Computed properties of In3Al3P5Sb (P3m1)

The starting structure is that of InP (F-43m), with 1/2 of the In replaced by Al and 1/6 of the P replaced by Sb in one ordered arrangement.

Method
We optimised the atoms and lattice with plane-wave r2SCAN in our DFT code, keeping the symmetry. We then ran the hybrid HSE06 (VASP) on the result.

Computing times, on virtual CPUs of a shared AMD EPYC server
Method | k-points | One run
r2SCAN (our DFT code) | 8×8×2 | 58 s on 1 CPU
r2SCAN (GPAW) | 8×8×2 | not given
MS-B86bl (VASP) | 8×8×2 | not given
r2SCAN+rVV10 (VASP) | 8×8×2 | not given
HSE03 (our DFT code) | 5×5×1 | 57 s on 1 CPU
HSE06 (VASP) | 8×8×2 | not given
One run is the wall time to compute the 12-atom cell from scratch, at fixed geometry with those k-points, plus any analysis of its bands, orbitals and charges, which differs between methods. HSE06 (VASP) takes its exact exchange from every second k-point along each axis.

Spin-orbit coupling is left out of the properties listed below, though the crystal holds Sb. The formation energy's elemental references include orthorhombic P. For the thermal conductivity, force constants were fitted to randomly displaced supercells, with k-meshes of their own, for the phonons' Boltzmann equation with three-phonon, four-phonon and isotope scattering. The crystal is perfect, ordered and at its 0 K volume, and conduction and scattering by electrons are left out. With r2SCAN or PBEsol, half of about 90 measured crystals came within a fifth and nine in ten within a factor of 2, not counting the softest and most anharmonic, for which no value is given. Where a gap was too narrow for Born charges, long-range dipole forces are left out, which in tests changed a value by up to about 10%. A random alloy can conduct several times less than an ordered one, and tens of times less if its masses differ widely.

Structure
The crystal is trigonal (P3m1). Its primitive cell in extended XYZ format, in Å:
12
Lattice="4.0831 0 0 -2.0416 3.5361 0 0 0 20.2456" pbc="T T T"
Al 0 2.357 3.342
Al 2.042 1.179 6.415
Al 0 2.357 13.602
P 0 0 2.648
P 0 2.357 5.722
P 0 0 12.916
P 0 2.357 15.962
P 2.042 1.179 19.417
In 0 0 0.082
In 0 0 10.374
In 2.042 1.179 16.872
Sb 2.042 1.179 9.06

Properties
Method | Band gap (eV) | Formation energy (eV/atom) | Volume per atom (Å³) | Mean lattice thermal conductivity at 300 K (W/(m K))
r2SCAN | 0.02 | −0.430 | 24.36 | 14.3
HSE06 | 0.24 | n/a | n/a | n/a

PBEsol in our DFT code disagrees on the formation energy, giving −0.276 eV/atom.

Stability
At 0 K, r2SCAN finds no imaginary vibration at the zone centre, though PBEsol in our DFT code finds a vibration that is very soft or unstable.